Relaxed structures: Ba2ZrSnO6

Biaxial strain was applied to Ba2ZrSnO6 in the (001) plane. Positive strain is tensile. The atoms and the rest of the lattice relaxed, so that the only stress is the imposed one.

Ba2ZrSnO6 (Fm-3m), -1% biaxial strain in the (001) plane, relaxed in PBE (VASP):
{"group": "I4/mmm", "cell": {"a": 5.892, "c": 8.472}, "sites": [["Ba", "4d", 0, 0.5, 0.25], ["O", "4e", 0, 0, 0.2498], ["O", "8h", 0.2493, 0.2493, 0], ["Sn", "2a", 0, 0, 0], ["Zr", "2b", 0, 0, 0.5]]}

Ba2ZrSnO6 (Fm-3m), +1% biaxial strain in the (001) plane, relaxed in PBE (VASP):
{"group": "I4/mmm", "cell": {"a": 6.011, "c": 8.366}, "sites": [["Ba", "4d", 0, 0.5, 0.25], ["O", "4e", 0, 0, 0.2494], ["O", "8h", 0.2499, 0.2499, 0], ["Sn", "2a", 0, 0, 0], ["Zr", "2b", 0, 0, 0.5]]}

Ba2ZrSnO6 (Fm-3m), +2% biaxial strain in the (001) plane, relaxed in PBE (VASP):
{"group": "I4/mmm", "cell": {"a": 6.071, "c": 8.319}, "sites": [["Ba", "4d", 0, 0.5, 0.25], ["O", "4e", 0, 0, 0.2491], ["O", "8h", 0.2498, 0.2498, 0.5], ["Sn", "2a", 0, 0, 0], ["Zr", "2b", 0, 0, 0.5]]}

Ba2ZrSnO6 (Fm-3m), +2% biaxial strain in the (001) plane, other dimensions held, relaxed in PBE (VASP):
{"group": "I4/mmm", "cell": {"a": 6.071, "c": 8.417}, "sites": [["Ba", "4d", 0, 0.5, 0.25], ["O", "4e", 0, 0, 0.2495], ["O", "8h", 0.2498, 0.2498, 0.5], ["Sn", "2a", 0, 0, 0], ["Zr", "2b", 0, 0, 0.5]]}
